Monoclinic In3GaAs2N2 from first principles

In3GaAs2N2 was derived from In3GaN4 (Pm; itself made from InN by substitution) by replacing 50% of the N by As in an ordered pattern.

Method
PBEsol: plane-wave DFT (VASP), gave the structure
PET-MAD-S 1.6: machine-learned potential, relaxed for itself

Computing times, on virtual CPUs of a shared server
Method | k-points | One run
PBEsol (VASP) | 4×10×4 | 4.1 min on 12 CPUs
PET-MAD-S 1.6 | n/a | under 1 s on 1 CPU
One run is the wall time to compute the 16-atom cell from scratch, at fixed geometry with those k-points, plus any analysis of its bands, orbitals and charges, which differs between methods.

The density of states is a broadened average over interpolated bands, and can be 20% or more from the value at the Fermi level itself.

Properties
Formation energy (eV/atom): PBEsol gives −0.040, PET-MAD-S 1.6 gives −0.152
Volume per atom (Å³): PBEsol gives 19.78, PET-MAD-S 1.6 gives 19.94
Bulk modulus (GPa): PET-MAD-S 1.6 gives 88
Density of states within 0.4 eV of E_F (states/eV per atom): PBEsol gives 0.09

It has no band gap in PBEsol.

Stability
At 0 K, PET-MAD-S 1.6 finds no imaginary vibration in a supercell of 64 atoms. Its PBEsol energy of mixing from In3GaN4 and In3GaAs4 in the Pm structure is +135 meV/atom.

Structure
The crystal is monoclinic (Pm). Its primitive cell in extended XYZ format, in Å:
16
Lattice="-9.0515 -0.0181 0 0 0 -3.7989 0.6083 -9.2023 0" pbc="T T T"
As -4.01 -5.802 0
As -3.554 -1.97 0
As -8.722 -1.419 0
As -7.739 -6.765 0
N -5.02 -9.06 -1.899
N -1.754 -8.287 -1.899
N -0.94 -4.483 -1.899
N -6.221 -3.584 -1.899
Ga -3.774 -0.447 -1.899
Ga -5.308 -3.715 0
In -5.426 -7.987 0
In -6.993 -1.546 -1.899
In -1.329 -3.426 0
In -2.312 -6.17 -1.899
In -7.87 -5.018 -1.899
In -0.628 -8.509 0